Relaxed structures: Zr3Mo3Si2

Biaxial strain was applied to Zr3Mo3Si2 in the (0001) plane. Positive strain is tensile. Indices refer to the conventional cell of the ordered crystal (R32). On the cubic axes of the simpler crystal in which Zr and Mo aren't told apart, (0001) is of the type {111}. The atoms and the rest of the lattice relaxed, so that the only stress is the imposed one.

Zr3Mo3Si2 (R32), -2% biaxial strain in the (0001) plane, relaxed in PBEsol (VASP):
{"group": "R32", "cell": {"a": 7.1, "c": 8.945}, "sites": [["Mo", "9d", 0, 0.7541, 0], ["Si", "6c", 0, 0, 0.2455], ["Zr", "9e", 0, 0.2548, 0.5]]}

Zr3Mo3Si2 (R32), -1% biaxial strain in the (0001) plane, relaxed in PBEsol (VASP):
{"group": "R32", "cell": {"a": 7.172, "c": 8.855}, "sites": [["Mo", "9d", 0, 0.7542, 0], ["Si", "6c", 0, 0, 0.2437], ["Zr", "9e", 0, 0.2548, 0.5]]}

Zr3Mo3Si2 (R32), +1% biaxial strain in the (0001) plane, relaxed in PBEsol (VASP):
{"group": "R32", "cell": {"a": 7.317, "c": 8.691}, "sites": [["Mo", "9d", 0, 0.7542, 0], ["Si", "6c", 0, 0, 0.2411], ["Zr", "9e", 0, 0.2551, 0.5]]}

Zr3Mo3Si2 (R32), +2% biaxial strain in the (0001) plane, relaxed in PBEsol (VASP):
{"group": "R32", "cell": {"a": 7.389, "c": 8.615}, "sites": [["Mo", "9d", 0, 0.7541, 0], ["Si", "6c", 0, 0, 0.24], ["Zr", "9e", 0, 0.2552, 0.5]]}

Zr3Mo3Si2 (R32), +2% biaxial strain in the (0001) plane, other dimensions held, relaxed in PBEsol (VASP):
{"group": "R32", "cell": {"a": 7.389, "c": 8.77}, "sites": [["Mo", "9d", 0, 0.7547, 0], ["Si", "6c", 0, 0, 0.2405], ["Zr", "9e", 0, 0.2558, 0.5]]}
